Relaxed structures: NbCrGaC

Films of NbCrGaC with (11-20) faces were cut to different thicknesses. Each has the bulk's composition, and bare surfaces. Indices refer to the conventional cell of the ordered crystal (P63mc). The in-plane lattice was held at the bulk's, and all atoms relaxed.

The (11-20) surface of NbCrGaC (P63mc), 4.5 Å film, relaxed in PBEsol:
24
Lattice="12.7946 0 0 0 5.2088 0 0 0 16.01" pbc="T T F"
Nb 12.732 1.073 6.477
C 5.142 2.502 6.528
C 11.539 2.707 6.528
Nb 6.335 4.136 6.477
Ga 8.62 0.647 6.598
Ga 2.223 4.562 6.598
Cr 4.156 0.917 6.937
Cr 10.553 4.292 6.937
C 11.668 0.231 8.005
Nb 6.462 1.62 8.005
Cr 10.569 1.829 8.005
Ga 2.095 1.884 8.005
Ga 8.492 3.325 8.005
Cr 4.172 3.38 8.005
Nb 0.065 3.589 8.005
C 5.271 4.977 8.005
Cr 4.156 0.917 9.073
Cr 10.553 4.292 9.073
Ga 8.62 0.647 9.412
Ga 2.223 4.562 9.412
Nb 12.732 1.073 9.533
C 5.142 2.502 9.482
C 11.539 2.707 9.482
Nb 6.335 4.136 9.533

The (11-20) surface of NbCrGaC (P63mc), 4.5 Å film, relaxed in r2SCAN:
24
Lattice="12.8554 0 0 0 5.24 0 0 0 16.01" pbc="T T F"
Nb 12.755 1.063 6.427
Nb 6.328 4.177 6.427
C 5.178 2.513 6.532
C 11.606 2.727 6.532
Ga 8.664 0.61 6.592
Ga 2.236 4.63 6.592
Cr 4.199 0.901 6.943
Cr 10.626 4.339 6.943
C 11.743 0.272 8.005
Nb 6.503 1.608 8.005
Ga 2.086 1.862 8.005
Cr 10.607 1.862 8.005
Cr 4.179 3.378 8.005
Ga 8.514 3.378 8.005
Nb 0.075 3.632 8.005
C 5.315 4.968 8.005
Cr 4.199 0.901 9.067
Cr 10.626 4.339 9.067
Ga 8.664 0.61 9.418
Ga 2.236 4.63 9.418
C 5.178 2.513 9.478
C 11.606 2.727 9.478
Nb 12.755 1.063 9.583
Nb 6.328 4.177 9.583

The (11-20) surface of NbCrGaC (P63mc), 6.0 Å film, relaxed in PBEsol:
32
Lattice="12.7946 0 0 0 5.2088 0 0 0 17.515" pbc="T T F"
Nb 12.615 0.956 6.458
C 5.138 2.531 6.47
C 11.535 2.678 6.47
Nb 6.217 4.253 6.458
Ga 8.61 0.608 6.735
Cr 4.236 0.938 6.733
Cr 10.633 4.27 6.733
Ga 2.213 4.601 6.735
Ga 2.195 1.827 7.863
Ga 8.592 3.382 7.863
C 11.566 0.046 8.02
Nb 6.437 1.731 8.002
Nb 0.039 3.478 8.002
C 5.168 5.163 8.02
Cr 10.6 1.773 8.052
Cr 4.202 3.436 8.052
Cr 4.202 0.832 9.463
Nb 0.039 0.873 9.513
C 5.168 2.559 9.495
C 11.566 2.65 9.495
Nb 6.437 4.336 9.513
Cr 10.6 4.377 9.463
Ga 8.592 0.778 9.652
Ga 2.195 4.431 9.652
Cr 10.633 1.666 10.782
Ga 2.213 1.997 10.78
Ga 8.61 3.212 10.78
Cr 4.236 3.543 10.782
C 11.535 0.074 11.045
C 5.138 5.135 11.045
Nb 6.217 1.648 11.057
Nb 12.615 3.561 11.057

The (11-20) surface of NbCrGaC (P63mc), 6.0 Å film, relaxed in r2SCAN:
32
Lattice="12.8554 0 0 0 5.24 0 0 0 17.515" pbc="T T F"
Nb 12.649 0.958 6.435
C 5.178 2.532 6.448
C 11.605 2.708 6.448
Nb 6.221 4.282 6.435
Cr 4.268 0.94 6.72
Cr 10.696 4.3 6.72
Ga 8.645 0.584 6.751
Ga 2.217 4.655 6.751
Ga 2.212 1.849 7.848
Ga 8.64 3.391 7.848
C 11.611 0.035 8.021
Nb 6.47 1.745 7.998
Cr 10.654 1.782 8.032
Nb 0.042 3.495 7.998
Cr 4.227 3.458 8.032
C 5.184 5.205 8.021
Cr 4.227 0.838 9.483
Nb 0.042 0.875 9.517
C 5.184 2.585 9.494
C 11.611 2.655 9.494
Nb 6.47 4.365 9.517
Cr 10.654 4.401 9.483
Ga 8.64 0.771 9.667
Ga 2.212 4.469 9.667
Cr 10.696 1.68 10.795
Ga 2.217 2.035 10.764
Ga 8.645 3.204 10.764
Cr 4.268 3.56 10.795
C 11.605 0.088 11.067
Nb 6.221 1.662 11.08
Nb 12.649 3.578 11.08
C 5.178 5.152 11.067

The (11-20) surface of NbCrGaC (P63mc), 7.5 Å film, spin-polarized, relaxed in PBEsol:
40
Lattice="12.7946 0 0 0 5.2088 0 0 0 19.02" pbc="T T F"
Nb 12.773 1.047 6.55
C 5.083 2.571 6.483
C 11.48 2.638 6.483
Nb 6.375 4.161 6.55
Ga 8.594 0.683 6.657
Ga 2.197 4.526 6.657
Cr 4.128 0.993 6.772
Cr 10.525 4.216 6.772
C 11.55 0.05 7.974
Nb 6.419 1.715 7.958
Ga 2.193 1.825 7.998
Cr 10.6 1.761 8.038
Cr 4.202 3.448 8.038
Ga 8.59 3.384 7.998
Nb 0.021 3.494 7.958
C 5.153 5.158 7.974
Cr 4.221 0.843 9.51
Nb 0.007 0.88 9.51
Ga 8.628 0.861 9.51
C 5.161 2.569 9.51
C 11.559 2.64 9.51
Ga 2.231 4.348 9.51
Nb 6.404 4.329 9.51
Cr 10.618 4.365 9.51
C 11.55 0.05 11.046
Ga 2.193 1.825 11.022
Cr 10.6 1.761 10.982
Cr 4.202 3.448 10.982
Ga 8.59 3.384 11.022
C 5.153 5.158 11.046
Nb 6.419 1.715 11.062
Nb 0.021 3.494 11.062
Cr 4.128 0.993 12.248
Cr 10.525 4.216 12.248
Ga 8.594 0.683 12.363
Ga 2.197 4.526 12.363
Nb 12.773 1.047 12.47
C 5.083 2.571 12.537
C 11.48 2.638 12.537
Nb 6.375 4.161 12.47

The (11-20) surface of NbCrGaC (P63mc), 7.5 Å film, spin-polarized, relaxed in r2SCAN (doubtful):
40
Lattice="12.8554 0 0 0 5.24 0 0 0 19.02" pbc="T T F"
Nb 0.022 0.998 6.529
Cr 4.128 0.987 6.542
C 11.611 2.575 6.477
C 5.183 2.665 6.477
Nb 6.45 4.242 6.529
Cr 10.556 4.253 6.542
Ga 8.619 0.757 6.683
Ga 2.192 4.483 6.683
C 11.588 0.042 7.924
Ga 2.191 1.894 7.921
Ga 8.619 3.346 7.921
C 5.16 5.198 7.924
Nb 6.417 1.723 7.951
Cr 10.667 1.745 7.993
Cr 4.239 3.495 7.993
Nb 12.844 3.517 7.951
Cr 4.198 0.804 9.51
Nb 0.069 0.926 9.51
Ga 8.625 0.943 9.51
C 5.134 2.576 9.51
C 11.561 2.664 9.51
Ga 2.197 4.297 9.51
Nb 6.497 4.314 9.51
Cr 10.626 4.436 9.51
Cr 10.667 1.745 11.027
Cr 4.239 3.495 11.027
C 11.588 0.042 11.096
Nb 6.417 1.723 11.069
Ga 2.191 1.894 11.099
Ga 8.619 3.346 11.099
Nb 12.844 3.517 11.069
C 5.16 5.198 11.096
Ga 8.619 0.757 12.337
Ga 2.192 4.483 12.337
Nb 0.022 0.998 12.491
Cr 4.128 0.987 12.478
C 11.611 2.575 12.543
C 5.183 2.665 12.543
Nb 6.45 4.242 12.491
Cr 10.556 4.253 12.478
